Monoclinic Ta5Ti3Si8 from first principles

Ta5Ti3Si8 was derived from TiSi (Pnma) by replacing 62.5% of the Ti by Ta in an ordered pattern.

How was it computed?
Our DFT code relaxed the cell in r2SCAN, with our DFT code's soft PAW datasets, plane waves to 500 eV, Gaussian smearing of 0.1 eV. A copy was also relaxed with the hybrid HSE06 (our DFT code).

Computing times, on virtual CPUs of a shared AMD EPYC server
Method | k-points | One run
r2SCAN (our DFT code) | 6×6×5 | 3.8 min on 1 CPU
r2SCAN (GPAW) | 6×6×5 | not given
v2-sregTM (VASP) | 6×6×5 | not given
LAK (VASP) | 6×6×5 | not given
HSE06 (our DFT code) | 6×6×5 | 2.6 min on 8 CPUs
HSE12s+SOC (our DFT code) | 6×6×5 | 11 min on 16 CPUs
One run is the wall time to compute the 16-atom cell from scratch, at fixed geometry with those k-points, plus any analysis of its bands, orbitals and charges, which differs between methods.

HSE06 tends to make a metal's bands too wide and its moments too large, so a GGA is often nearer to measurement. The density of states is a broadened average over interpolated bands, and can be 20% or more from the value at the Fermi level itself.

What does the calculation predict?
Formation energy (eV/atom): r2SCAN gives −0.589, HSE06 gives −0.628
Volume per atom (Å³): r2SCAN gives 14.95, HSE06 gives 14.88
Density of states within 0.4 eV of E_F (states/eV per atom): r2SCAN gives 0.48, HSE06 gives 0.40

It has no band gap in r2SCAN, and the states at the Fermi level are mainly Ta d and Ti d. It has none in HSE06 or HSE12s+SOC either.

What is known of its stability?
At 0 K, the machine-learned potential PET-OMAD-S finds it unstable, with imaginary vibration at the zone centre (down to 106i cm⁻¹). Its r2SCAN energy of mixing from TiSi and TaSi in the Pnma structure is −21 meV/atom.

Where are the atoms?
The crystal is monoclinic (Cm). Its primitive cell in POSCAR format:
Ta5Ti3Si8
1.0
0.0004 3.725 4.9796
0.0004 -3.725 4.9796
6.449 0 0.0005
Si Ti Ta
8 3 5
Direct
0.4439 0.1939 0.0453
0.9437 0.6937 0.043
0.5546 0.8016 0.9583
0.0516 0.3046 0.9583
0.4471 0.6946 0.453
0.9446 0.1971 0.453
0.5583 0.3083 0.5432
0.0558 0.8058 0.5427
0.1888 0.9388 0.1757
0.6889 0.4389 0.1761
0.8113 0.5613 0.6769
0.8114 0.0604 0.8243
0.3104 0.5614 0.8243
0.6896 0.9387 0.3248
0.1887 0.4396 0.3248
0.3113 0.0613 0.6763